Computed properties of Ta2VRu3Si3 (Amm2)

This crystal was built from Zr2VRu3Si3 (Amm2; itself made from ZrRuSi by substitution) by replacing Zr by Ta.

How was it computed?
The geometry is from PBEsol (Quantum ESPRESSO, 50 Ry cutoff) under symmetry constraints. Single-point runs followed with SCAN (VASP). Values from the machine-learned potential SevenNet-0 follow a separate relaxation.

Computing times, on virtual CPUs of a shared server
Method | k-points | One run
PBEsol (Quantum ESPRESSO) | 9×6×6 | 4.2 min on 16 CPUs
SCAN (VASP) | 9×6×6 | not given
SevenNet-0 | n/a | under 1 s on 1 CPU
One run is the wall time to compute the 9-atom cell from scratch, at fixed geometry with those k-points, plus any analysis of its bands, orbitals and charges, which differs between methods.

A machine-learned potential finds that this structure, once disturbed, distorts and gains at least 31 meV per atom. The spins were started parallel, and another order may lie lower.

Where are the atoms?
The crystal is orthorhombic (Amm2). Its primitive cell in JSON:
{"lattice_angstrom": [[3.6966, 0.0, 0.0], [0.0, 5.3931, 3.171], [0.0, -5.3931, 3.171]], "species": ["Si", "Si", "Si", "V", "Ta", "Ta", "Ru", "Ru", "Ru"], "fractional": [[0.5, 0.985, 0.985], [0.0, 0.346, 0.6652], [0.0, 0.6652, 0.346], [0.5, 0.5776, 0.5776], [0.5, 0.4223, 0.0046], [0.5, 0.0046, 0.4223], [0.0, 0.004, 0.7513], [0.0, 0.7513, 0.004], [0.0, 0.2441, 0.2441]]}

What is known of its stability?
At 0 K, SevenNet-0 finds it unstable, with imaginary vibration in a supercell of 72 atoms (down to 31i cm⁻¹).

What does the calculation predict?
Method | Formation energy (eV/atom) | Spin moment per atom (μB) | Volume per atom (Å³) | Bulk modulus (GPa)
PBEsol | −0.616 | 0.04 | 14.05 | n/a
SevenNet-0 | −0.647 | n/a | 14.60 | 216
SCAN | n/a | 0.19 | n/a | n/a

It has no band gap in PBEsol, and the states at the Fermi level are mainly Ru d, V d and Ta d.